Crystal record: TaRh2Cu (Pmmm)

TaRh2Cu was built from WPt2Cu (Pmmm) by replacing W by Ta, then replacing Pt by Rh.

r2SCAN: meta-GGA DFT (our DFT code), gave the structure
HSE06: hybrid DFT (our DFT code), relaxed for itself
PBEsol: plane-wave DFT (our DFT code), relaxed for itself
MACE-MPA-0: machine-learned potential, relaxed for itself

Computing times, on virtual CPUs of a shared Intel Xeon server
Method | k-points | One run
r2SCAN (our DFT code) | 13×10×7 | 82 s on 1 CPU
r2SCAN (VASP) | 13×10×7 | not given
PBEsol (our DFT code) | 13×10×7 | 56 s on 1 CPU
SCAN (VASP) | 13×10×7 | not given
OFR2 (VASP) | 13×10×7 | not given
HSE06 (our DFT code) | 11×8×6 | 48 s on 4 CPUs
MACE-MPA-0 | n/a | under 1 s on 1 CPU
One run is the wall time to compute the 4-atom cell from scratch, at fixed geometry with those k-points, plus any analysis of its bands, orbitals and charges, which differs between methods.

The cell's proportions changed by 34% as it relaxed. The relaxed crystal lies within 0.1 Å of the higher symmetry P4/mmm. In a test of crystals so near a higher symmetry, about one in twenty had stopped over 1 meV per atom short of its minimum. The Fermi velocity is from interpolated bands, which at times puts it 10 to 20% too low. HSE06 tends to make a metal's bands too wide and its moments too large, so a GGA is often nearer to measurement. The density of states is a broadened average over interpolated bands, and can be 20% or more from the value at the Fermi level itself.

data_TaRh2Cu
_symmetry_space_group_name_H-M 'Pmmm'
_symmetry_Int_Tables_number 47
_cell_length_a 3.154
_cell_length_b 3.206
_cell_length_c 5.65
_cell_angle_alpha 90
_cell_angle_beta 90
_cell_angle_gamma 90
loop_
_atom_site_label
_atom_site_fract_x
_atom_site_fract_y
_atom_site_fract_z
Cu1 0 0 0.5
Ta1 0 0 0
Rh1 0.5 0.5 0.2551

Property | r2SCAN | HSE06 | PBEsol | MACE-MPA-0
Formation energy (eV/atom) | −0.459 | −0.595 | −0.408 | −0.426
Volume per atom (Å³) | 14.28 | 14.27 | 14.08 | 14.63
Bulk modulus (GPa) | n/a | 228 | 241 | 219
Density of states at E_F (states/eV per atom) | 0.35 | 0.17 | 0.39 | n/a
Shear modulus (GPa) | n/a | 97 | n/a | 49
Debye temperature from elasticity (K) | n/a | 374 | n/a | 270
Highest phonon at Γ (cm⁻¹) | 234 | 240 | 234 | 200
Mean Fermi velocity (10⁵ m/s) | 3.4 | 5.0 | 3.1 | n/a

It has no band gap in r2SCAN. It has none in HSE06 either.

At 0 K, r2SCAN finds no imaginary vibration at the zone centre.